Relaxed structures: ZrTiS4

Biaxial strain was applied to ZrTiS4 in the (0001) plane. Positive strain is tensile. The atoms and the rest of the lattice relaxed, so that the only stress is the imposed one.

ZrTiS4 (P-3m1), relaxed in rev-vdW-DF2 (Quantum ESPRESSO):
{"group": "P-3m1", "cell": {"a": 3.538, "c": 11.472}, "sites": [["S", "2d", "1/3", "2/3", 0.1322], ["S", "2d", "1/3", "2/3", 0.6188], ["Ti", "1b", 0, 0, 0.5], ["Zr", "1a", 0, 0, 0]]}

ZrTiS4 (P-3m1), relaxed in LDA (GPAW):
{"group": "P-3m1", "cell": {"a": 3.464, "c": 10.992}, "sites": [["S", "2d", "1/3", "2/3", 0.1375], ["S", "2d", "1/3", "2/3", 0.6236], ["Ti", "1b", 0, 0, 0.5], ["Zr", "1a", 0, 0, 0]]}

ZrTiS4 (P-3m1), relaxed in r2SCAN+rVV10 (VASP):
{"group": "P-3m1", "cell": {"a": 3.554, "c": 11.554}, "sites": [["S", "2d", "1/3", "2/3", 0.1297], ["S", "2d", "1/3", "2/3", 0.6166], ["Ti", "1b", 0, 0, 0.5], ["Zr", "1a", 0, 0, 0]]}

ZrTiS4 (P-3m1), -0.75% biaxial strain in the (0001) plane, relaxed in r2SCAN+D3(BJ) (VASP):
{"group": "P-3m1", "cell": {"a": 3.521, "c": 11.534}, "sites": [["S", "2d", "1/3", "2/3", 0.1308], ["S", "2d", "1/3", "2/3", 0.6177], ["Ti", "1b", 0, 0, 0.5], ["Zr", "1a", 0, 0, 0]]}

ZrTiS4 (P-3m1), -0.75% biaxial strain in the (0001) plane, relaxed in rev-vdW-DF2 (Quantum ESPRESSO):
{"group": "P-3m1", "cell": {"a": 3.511, "c": 11.507}, "sites": [["S", "2d", "1/3", "2/3", 0.1328], ["S", "2d", "1/3", "2/3", 0.6195], ["Ti", "1b", 0, 0, 0.5], ["Zr", "1a", 0, 0, 0]]}

ZrTiS4 (P-3m1), -0.75% biaxial strain in the (0001) plane, relaxed in LDA (GPAW):
{"group": "P-3m1", "cell": {"a": 3.438, "c": 11.02}, "sites": [["S", "2d", "1/3", "2/3", 0.1383], ["S", "2d", "1/3", "2/3", 0.6243], ["Ti", "1b", 0, 0, 0.5], ["Zr", "1a", 0, 0, 0]]}

ZrTiS4 (P-3m1), -0.75% biaxial strain in the (0001) plane, relaxed in r2SCAN+rVV10 (VASP):
{"group": "P-3m1", "cell": {"a": 3.527, "c": 11.592}, "sites": [["S", "2d", "1/3", "2/3", 0.1303], ["S", "2d", "1/3", "2/3", 0.6172], ["Ti", "1b", 0, 0, 0.5], ["Zr", "1a", 0, 0, 0]]}

ZrTiS4 (P-3m1), -1.5% biaxial strain in the (0001) plane, relaxed in r2SCAN+D3(BJ) (VASP):
{"group": "P-3m1", "cell": {"a": 3.495, "c": 11.569}, "sites": [["S", "2d", "1/3", "2/3", 0.1314], ["S", "2d", "1/3", "2/3", 0.6183], ["Ti", "1b", 0, 0, 0.5], ["Zr", "1a", 0, 0, 0]]}

ZrTiS4 (P-3m1), -1.5% biaxial strain in the (0001) plane, relaxed in rev-vdW-DF2 (Quantum ESPRESSO):
{"group": "P-3m1", "cell": {"a": 3.485, "c": 11.537}, "sites": [["S", "2d", "1/3", "2/3", 0.1335], ["S", "2d", "1/3", "2/3", 0.6201], ["Ti", "1b", 0, 0, 0.5], ["Zr", "1a", 0, 0, 0]]}

ZrTiS4 (P-3m1), -1.5% biaxial strain in the (0001) plane, relaxed in LDA (GPAW):
{"group": "P-3m1", "cell": {"a": 3.412, "c": 11.064}, "sites": [["S", "2d", "1/3", "2/3", 0.1389], ["S", "2d", "1/3", "2/3", 0.6249], ["Ti", "1b", 0, 0, 0.5], ["Zr", "1a", 0, 0, 0]]}

ZrTiS4 (P-3m1), -1.5% biaxial strain in the (0001) plane, relaxed in r2SCAN+rVV10 (VASP):
{"group": "P-3m1", "cell": {"a": 3.501, "c": 11.629}, "sites": [["S", "2d", "1/3", "2/3", 0.1309], ["S", "2d", "1/3", "2/3", 0.6178], ["Ti", "1b", 0, 0, 0.5], ["Zr", "1a", 0, 0, 0]]}

ZrTiS4 (P-3m1), -2.25% biaxial strain in the (0001) plane, relaxed in r2SCAN+D3(BJ) (VASP):
{"group": "P-3m1", "cell": {"a": 3.468, "c": 11.604}, "sites": [["S", "2d", "1/3", "2/3", 0.132], ["S", "2d", "1/3", "2/3", 0.6188], ["Ti", "1b", 0, 0, 0.5], ["Zr", "1a", 0, 0, 0]]}

ZrTiS4 (P-3m1), -2.25% biaxial strain in the (0001) plane, relaxed in rev-vdW-DF2 (Quantum ESPRESSO):
{"group": "P-3m1", "cell": {"a": 3.458, "c": 11.569}, "sites": [["S", "2d", "1/3", "2/3", 0.1342], ["S", "2d", "1/3", "2/3", 0.6207], ["Ti", "1b", 0, 0, 0.5], ["Zr", "1a", 0, 0, 0]]}

ZrTiS4 (P-3m1), -2.25% biaxial strain in the (0001) plane, relaxed in LDA (GPAW):
{"group": "P-3m1", "cell": {"a": 3.386, "c": 11.09}, "sites": [["S", "2d", "1/3", "2/3", 0.1396], ["S", "2d", "1/3", "2/3", 0.6257], ["Ti", "1b", 0, 0, 0.5], ["Zr", "1a", 0, 0, 0]]}

ZrTiS4 (P-3m1), -2.25% biaxial strain in the (0001) plane, relaxed in r2SCAN+rVV10 (VASP):
{"group": "P-3m1", "cell": {"a": 3.474, "c": 11.681}, "sites": [["S", "2d", "1/3", "2/3", 0.1313], ["S", "2d", "1/3", "2/3", 0.6182], ["Ti", "1b", 0, 0, 0.5], ["Zr", "1a", 0, 0, 0]]}

ZrTiS4 (P-3m1), -2.25% biaxial strain in the (0001) plane, other dimensions held, relaxed in r2SCAN+D3(BJ) (VASP):
{"group": "P-3m1", "cell": {"a": 3.468, "c": 11.497}, "sites": [["S", "2d", "1/3", "2/3", 0.1331], ["S", "2d", "1/3", "2/3", 0.6198], ["Ti", "1b", 0, 0, 0.5], ["Zr", "1a", 0, 0, 0]]}

ZrTiS4 (P-3m1), -2.25% biaxial strain in the (0001) plane, other dimensions held, relaxed in rev-vdW-DF2 (Quantum ESPRESSO):
{"group": "P-3m1", "cell": {"a": 3.458, "c": 11.471}, "sites": [["S", "2d", "1/3", "2/3", 0.1352], ["S", "2d", "1/3", "2/3", 0.6216], ["Ti", "1b", 0, 0, 0.5], ["Zr", "1a", 0, 0, 0]]}

ZrTiS4 (P-3m1), -2.25% biaxial strain in the (0001) plane, other dimensions held, relaxed in LDA (GPAW):
{"group": "P-3m1", "cell": {"a": 3.386, "c": 10.992}, "sites": [["S", "2d", "1/3", "2/3", 0.1407], ["S", "2d", "1/3", "2/3", 0.6266], ["Ti", "1b", 0, 0, 0.5], ["Zr", "1a", 0, 0, 0]]}

ZrTiS4 (P-3m1), -2.25% biaxial strain in the (0001) plane, other dimensions held, relaxed in r2SCAN+rVV10 (VASP):
{"group": "P-3m1", "cell": {"a": 3.474, "c": 11.554}, "sites": [["S", "2d", "1/3", "2/3", 0.1326], ["S", "2d", "1/3", "2/3", 0.6193], ["Ti", "1b", 0, 0, 0.5], ["Zr", "1a", 0, 0, 0]]}
